RhIn2 (P4/mmm)

RhIn2 was derived from CoIn2 (P4/mmm) by replacing Co by Rh.

Structure relaxed by r2SCAN in our DFT code. Relaxed separately: the hybrid HSE06 (our DFT code).

Computing times, on virtual CPUs of a shared AMD EPYC server
Method | k-points | One run
r2SCAN (our DFT code) | 9×9×14 | 28 s on 1 CPU
r2SCAN (VASP) | 9×9×14 | not given
r2SCAN+rVV10 (our DFT code) | 9×9×14 | 34 s on 1 CPU
HSE06 (our DFT code) | 7×7×11 | 40 s on 2 CPUs
PBEsol+DMFT (w2dynamics) | 18×12×12 | not given
One run is the wall time to compute the 3-atom cell from scratch, at fixed geometry with those k-points, plus any analysis of its bands, orbitals and charges, which differs between methods. DMFT's k-points and times are for primitive cells, which can have fewer atoms, and one run covers its bands and all the iterations of its loop.

The plasma energy is the unscreened one, from the bands' slopes on the Fermi surface, which was sampled on a fine grid of its own, and not on the k-mesh. It is not the plasmon's energy, which is shifted by transitions between bands. Among metals that have been measured, Drude fits to optical data mostly come within 10% of such values for simple and noble metals. They are up to about 40% lower for transition metals and their compounds, and lower still for strongly correlated ones. The mean over directions is a root mean square. The product ρλ of resistivity and mean free path follows from the Fermi surface alone, which was sampled on a fine grid of its own, and not on the k-mesh. It assumes one mean free path λ for all electrons, and gives neither ρ nor λ by itself. The smaller it is, the less resistivity a thin film's or wire's surfaces add. As a guide to real films it is rough: among metals that have been measured, fits to resistivity against thickness match it for some, and are larger for most, at times tenfold. The mean over directions is a harmonic one, and can be far from the value in any one direction: here the values in the basal plane and along c differ by a factor of up to 2.3. HSE06 tends to make a metal's bands too wide and its moments too large, so a GGA is often nearer to measurement.

data_RhIn2
_symmetry_space_group_name_H-M 'P4/mmm'
_symmetry_Int_Tables_number 123
_cell_length_a 4.592
_cell_length_b 4.592
_cell_length_c 3.004
_cell_angle_alpha 90
_cell_angle_beta 90
_cell_angle_gamma 90
loop_
_atom_site_label
_atom_site_fract_x
_atom_site_fract_y
_atom_site_fract_z
Rh1 0 0 0
In1 0 0.5 0.5

Method | Formation energy (eV/atom) | Volume per atom (Å³) | Drude plasma energy (mean over directions), in eV | Resistivity times mean free path, ρλ (mean over directions), in 10⁻¹⁶ Ω m²
r2SCAN | −0.422 | 21.11 | 6.14 | 11.3
HSE06 | −0.503 | 21.02 | n/a | n/a

It has no band gap in r2SCAN, and the states at the Fermi level are mainly In p and Rh d. It has none in HSE06 either. BEEF-vdW in the program VASP disagrees on the formation energy, giving −0.274 eV/atom. Dynamical mean-field theory (PBEsol+DMFT in w2dynamics; U = 4.5 eV and J = 0.67 eV on Rh d) describes the paramagnet at 600 K. Such results depend on U and J. The paramagnet is a Fermi liquid. It has a mass enhancement of 1.1 and no large unscreened d moment.

At 0 K, r2SCAN finds no imaginary vibration at the zone centre, though PBEsol in our DFT code finds an imaginary vibration in a supercell of 648 atoms, which may only come from too few k-points.